Magnetic moments of VOF (P21)

The starting structure is Materials Project mp-764900.

VASP relaxed the atoms and the lattice in PBE+U, with PBE PAW potentials (O, F, V_pv), a 520 eV cutoff, Gaussian smearing of 0.05 eV, U = 3.25 eV on V d and 5×5×3 k-points along the computed cell's own vectors. r2SCAN was run once at that geometry, with no U, from the same starting spins. The spins are collinear and spin–orbit coupling is left out, so no moment has an orbital part. An atom's moment is the part within a sphere round it, so the atoms' moments needn't add up to the cell's. In a test, such moments on V to Ni lay typically 0.2 to 0.4 μB from measured ordered moments. In a test, a search of spin orders like the one below ended with antiparallel spins for three in four known antiferromagnets, and with parallel ones for seven in eight ferromagnets.

Computing times, on virtual CPUs of a shared server
Method | k-points | Work | Runs | Total CPU time
PBE+U (VASP) | 5×5×3 | 1 cell of 18 atoms, relaxed | 4 | 3.7 h
r2SCAN (VASP) | 5×5×3 | 1 cell of 18 atoms, fixed geometry | 1 | 1.7 h
A total includes any relaxation, mostly from another method's geometry, and further runs for band edges, spin states, other properties or references, whose cells and meshes can differ.

The PBE+U formation energy is against the pure elements, each relaxed by the same method but with no U on V. It includes the fitted corrections of Wang et al. (2021) that the Materials Project uses: −0.687 eV for each O, −0.462 eV for each F and −1.700 eV for each V. In a test on known compounds, such values lay typically 0.05 eV per atom from measured enthalpies, and over 0.18 in one case of ten. It doesn't show whether the crystal is stable against other compounds.

The crystal is monoclinic (P21). Its 18-atom cell in extended XYZ format, in Å:
18
Lattice="4.7167 0 0.0005 0 4.7248 0 -0.0248 0 9.3926" pbc="T T T"
O 2.608 0.857 3.901
O 2.653 0.901 7.066
O 2.039 3.263 2.327
O 2.084 3.219 5.492
O 0.293 1.556 8.613
O 4.399 3.918 0.78
F 2.549 1.029 0.781
F 2.143 3.391 8.613
F 0.169 1.431 2.358
F 0.26 1.305 5.474
F 4.523 3.793 7.035
F 4.432 3.668 3.919
V 3.657 0.181 8.611
V 3.393 4.621 2.336
V 3.346 4.657 5.484
V 1.035 2.544 0.782
V 1.299 2.259 7.057
V 1.345 2.294 3.909

Spin moments in μB, in the same order of atoms:
PBE+U: −0.07 −0.06 −0.06 −0.07 −0.06 −0.06 0.00 0.00 0.00 0.00 0.00 0.00 1.96 1.97 1.95 1.96 1.97 1.95
r2SCAN: −0.10 −0.09 −0.09 −0.10 −0.08 −0.08 0.01 0.01 0.01 0.01 0.01 0.01 1.95 1.96 1.93 1.95 1.96 1.93

Property | Method and value
Net spin moment of the 18-atom cell | PBE+U gives 12.00 μB, r2SCAN gives 12.00 μB
Formation energy | PBE+U gives −2.850 eV/atom
Volume | PBE+U gives 11.63 Å³ per atom

In PBE+U the state given has parallel spins, and a gap at the computed k-points. Its spins started with sizes of 3 μB on V. The crystal was first relaxed from a start with parallel spins, and two other patterns of signs were then tried at that geometry. The first state is the one given. The nearest other had antiparallel spins that cancel, and lay 33 meV per atom of V above it. An order that wasn't tried may lie lower. The relaxation kept the symmetry of the atoms and their starting spins. Any distortions of under 0.02 Å were then averaged out.